Relaxed structures: AgAuSn

In AgAuSn, every Ag atom was replaced by Cu or Pd. Each began in the structure of AgAuSn, and the atoms and the lattice relaxed within its symmetry.

AgAuSn (I4mm), relaxed in AM05 (VASP):
{"group": "I4mm", "cell": {"a": 3.661, "c": 8.575}, "sites": [["Ag", "2a", 0, 0, 0.0012], ["Au", "2a", 0, 0, 0.6633], ["Sn", "2a", 0, 0, 0.3284]]}

AgAuSn (I4mm), relaxed in OFR2 (VASP):
{"group": "I4mm", "cell": {"a": 3.715, "c": 8.473}, "sites": [["Ag", "2a", 0, 0, 0.0006], ["Au", "2a", 0, 0, 0.6637], ["Sn", "2a", 0, 0, 0.3285]]}

AgAuSn (I4mm), relaxed in HSE06 (our DFT code):
{"group": "I4mm", "cell": {"a": 3.749, "c": 8.555}, "sites": [["Ag", "2a", 0, 0, 0.0004], ["Au", "2a", 0, 0, 0.664], ["Sn", "2a", 0, 0, 0.3285]]}

AgAuSn (I4mm), relaxed in HISS (our DFT code):
{"group": "I4mm", "cell": {"a": 3.738, "c": 8.543}, "sites": [["Ag", "2a", 0, 0, 0.0005], ["Au", "2a", 0, 0, 0.6637], ["Sn", "2a", 0, 0, 0.3286]]}

AgAuSn (I4mm), relaxed in optB88-vdW (CP2K):
{"group": "I4mm", "cell": {"a": 3.809, "c": 8.773}, "sites": [["Ag", "2a", 0, 0, 0.0011], ["Au", "2a", 0, 0, 0.6637], ["Sn", "2a", 0, 0, 0.3279]]}

CuAuSn (I4mm), relaxed in AM05 (VASP):
{"group": "I4mm", "cell": {"a": 3.576, "c": 8.119}, "sites": [["Au", "2a", 0, 0, 0.6622], ["Cu", "2a", 0, 0, 0.0014], ["Sn", "2a", 0, 0, 0.3292]]}

CuAuSn (I4mm), relaxed in r2SCAN (our DFT code):
{"group": "I4mm", "cell": {"a": 3.651, "c": 8.055}, "sites": [["Au", "2a", 0, 0, 0.6644], ["Cu", "2a", 0, 0, 0.0004], ["Sn", "2a", 0, 0, 0.328]]}

CuAuSn (I4mm), relaxed in HSE06 (our DFT code):
{"group": "I4mm", "cell": {"a": 3.665, "c": 8.085}, "sites": [["Au", "2a", 0, 0, 0.6651], ["Cu", "2a", 0, 0, 0.9998], ["Sn", "2a", 0, 0, 0.3279]]}

CuAuSn (I4mm), relaxed in HISS (our DFT code):
{"group": "I4mm", "cell": {"a": 3.65, "c": 8.074}, "sites": [["Au", "2a", 0, 0, 0.6648], ["Cu", "2a", 0, 0, 0.0001], ["Sn", "2a", 0, 0, 0.328]]}

CuAuSn (I4mm), relaxed in optB88-vdW (CP2K):
{"group": "I4mm", "cell": {"a": 3.74, "c": 8.209}, "sites": [["Au", "2a", 0, 0, 0.6648], ["Cu", "2a", 0, 0, 0.0004], ["Sn", "2a", 0, 0, 0.3276]]}

PdAuSn (I4mm), relaxed in AM05 (VASP):
{"group": "I4mm", "cell": {"a": 3.54, "c": 8.458}, "sites": [["Au", "2a", 0, 0, 0.6615], ["Pd", "2a", 0, 0, 0.9981], ["Sn", "2a", 0, 0, 0.3332]]}

PdAuSn (I4mm), relaxed in OFR2 (VASP):
{"group": "I4mm", "cell": {"a": 3.582, "c": 8.385}, "sites": [["Au", "2a", 0, 0, 0.6615], ["Pd", "2a", 0, 0, 0.9987], ["Sn", "2a", 0, 0, 0.3326]]}

PdAuSn (I4mm), relaxed in HSE06 (our DFT code):
{"group": "I4mm", "cell": {"a": 3.566, "c": 8.558}, "sites": [["Au", "2a", 0, 0, 0.6608], ["Pd", "2a", 0, 0, 0.9976], ["Sn", "2a", 0, 0, 0.3345]]}

PdAuSn (I4mm), relaxed in HISS (our DFT code):
{"group": "I4mm", "cell": {"a": 3.552, "c": 8.547}, "sites": [["Au", "2a", 0, 0, 0.6608], ["Pd", "2a", 0, 0, 0.9971], ["Sn", "2a", 0, 0, 0.3348]]}

PdAuSn (I4mm), relaxed in optB88-vdW (CP2K):
{"group": "I4mm", "cell": {"a": 3.674, "c": 8.626}, "sites": [["Au", "2a", 0, 0, 0.6606], ["Pd", "2a", 0, 0, 0.9996], ["Sn", "2a", 0, 0, 0.3326]]}

PdAuSn (I4mm), held on the lattice of AgAuSn, relaxed in PBEsol (our DFT code):
{"group": "I4mm", "cell": {"a": 3.674, "c": 8.566}, "sites": [["Au", "2a", 0, 0, 0.6607], ["Pd", "2a", 0, 0, 0.9995], ["Sn", "2a", 0, 0, 0.3326]]}

PdAuSn (I4mm), held on the lattice of AgAuSn, relaxed in AM05 (VASP):
{"group": "I4mm", "cell": {"a": 3.661, "c": 8.575}, "sites": [["Au", "2a", 0, 0, 0.6609], ["Pd", "2a", 0, 0, 0.9991], ["Sn", "2a", 0, 0, 0.3328]]}

PdAuSn (I4mm), held on the lattice of AgAuSn, relaxed in r2SCAN (our DFT code):
{"group": "I4mm", "cell": {"a": 3.75, "c": 8.522}, "sites": [["Au", "2a", 0, 0, 0.6615], ["Pd", "2a", 0, 0, 0.9992], ["Sn", "2a", 0, 0, 0.3321]]}

PdAuSn (I4mm), held on the lattice of AgAuSn, relaxed in HSE06 (our DFT code):
{"group": "I4mm", "cell": {"a": 3.749, "c": 8.555}, "sites": [["Au", "2a", 0, 0, 0.6605], ["Pd", "2a", 0, 0, 0.9998], ["Sn", "2a", 0, 0, 0.3325]]}

PdAuSn (I4mm), held on the lattice of AgAuSn, relaxed in HISS (our DFT code):
{"group": "I4mm", "cell": {"a": 3.738, "c": 8.545}, "sites": [["Au", "2a", 0, 0, 0.66], ["Pd", "2a", 0, 0, 0.0001], ["Sn", "2a", 0, 0, 0.3327]]}

PdAuSn (I4mm), held on the lattice of AgAuSn, relaxed in optB88-vdW (CP2K):
{"group": "I4mm", "cell": {"a": 3.809, "c": 8.774}, "sites": [["Au", "2a", 0, 0, 0.6602], ["Pd", "2a", 0, 0, 0.0004], ["Sn", "2a", 0, 0, 0.3322]]}
